Relaxed structures: Ga2AlPSb2

In Ga2AlPSb2, every P atom was replaced by N or As. Each began in the structure of Ga2AlPSb2, and the atoms and the lattice relaxed within its symmetry.

Ga2AlPSb2 (Imm2), relaxed in HSE06 (our DFT code):
{"group": "Imm2", "cell": {"a": 4.179, "b": 12.55, "c": 5.909}, "sites": [["Al", "2a", 0, 0, 0.0346], ["Ga", "4d", 0, 0.346, 0.9828], ["P", "2b", 0, 0.5, 0.7477], ["Sb", "4d", 0, 0.1648, 0.751]]}

Ga2AlPSb2 (Imm2), relaxed in WC (SIESTA):
{"group": "Imm2", "cell": {"a": 4.187, "b": 12.561, "c": 5.917}, "sites": [["Al", "2a", 0, 0, 0.9649], ["Ga", "4d", 0, 0.3463, 0.0171], ["P", "2b", 0, 0.5, 0.2533], ["Sb", "4d", 0, 0.1649, 0.2489]]}

Ga2AlNSb2 (Imm2), relaxed in r2SCAN (our DFT code):
{"group": "Imm2", "cell": {"a": 3.868, "b": 11.941, "c": 5.513}, "sites": [["Al", "2a", 0, 0, 0.9037], ["Ga", "4d", 0, 0.365, 0.0516], ["N", "2b", 0, 0.5, 0.2591], ["Sb", "4d", 0, 0.1608, 0.242]]}

Ga2AlNSb2 (Imm2), relaxed in PBEsol (our DFT code):
{"group": "Imm2", "cell": {"a": 3.842, "b": 11.913, "c": 5.494}, "sites": [["Al", "2a", 0, 0, 0.1013], ["Ga", "4d", 0, 0.3649, 0.9456], ["N", "2b", 0, 0.5, 0.7387], ["Sb", "4d", 0, 0.1603, 0.7595]]}

Ga2AlNSb2 (Imm2), relaxed in HSE06 (our DFT code):
{"group": "Imm2", "cell": {"a": 3.876, "b": 11.947, "c": 5.485}, "sites": [["Al", "2a", 0, 0, 0.9044], ["Ga", "4d", 0, 0.3656, 0.0513], ["N", "2b", 0, 0.5, 0.2596], ["Sb", "4d", 0, 0.1612, 0.2417]]}

Ga2AlAsSb2 (Imm2), relaxed in HSE06 (our DFT code):
{"group": "Imm2", "cell": {"a": 4.235, "b": 12.713, "c": 5.987}, "sites": [["Al", "2a", 0, 0, 0.0237], ["As", "2b", 0, 0.5, 0.7485], ["Ga", "4d", 0, 0.3417, 0.9885], ["Sb", "4d", 0, 0.1654, 0.7504]]}

Ga2AlAsSb2 (Imm2), relaxed in WC (SIESTA):
{"group": "Imm2", "cell": {"a": 4.244, "b": 12.732, "c": 6.0}, "sites": [["Al", "2a", 0, 0, 0.0237], ["As", "2b", 0, 0.5, 0.7479], ["Ga", "4d", 0, 0.3417, 0.9888], ["Sb", "4d", 0, 0.1656, 0.7505]]}

Ga2AlAsSb2 (Imm2), held on the lattice of Ga2AlPSb2, relaxed in r2SCAN (our DFT code):
{"group": "Imm2", "cell": {"a": 4.178, "b": 12.542, "c": 5.905}, "sites": [["Al", "2a", 0, 0, 0.975], ["As", "2b", 0, 0.5, 0.2515], ["Ga", "4d", 0, 0.3418, 0.012], ["Sb", "4d", 0, 0.1655, 0.2498]]}

Ga2AlAsSb2 (Imm2), held on the lattice of Ga2AlPSb2, relaxed in PBEsol (our DFT code):
{"group": "Imm2", "cell": {"a": 4.168, "b": 12.5, "c": 5.882}, "sites": [["Al", "2a", 0, 0, 0.0248], ["As", "2b", 0, 0.5, 0.7484], ["Ga", "4d", 0, 0.3419, 0.9882], ["Sb", "4d", 0, 0.1657, 0.7502]]}

Ga2AlAsSb2 (Imm2), held on the lattice of Ga2AlPSb2, relaxed in HSE06 (our DFT code):
{"group": "Imm2", "cell": {"a": 4.18, "b": 12.55, "c": 5.907}, "sites": [["Al", "2a", 0, 0, 0.0242], ["As", "2b", 0, 0.5, 0.748], ["Ga", "4d", 0, 0.3418, 0.9883], ["Sb", "4d", 0, 0.1654, 0.7506]]}
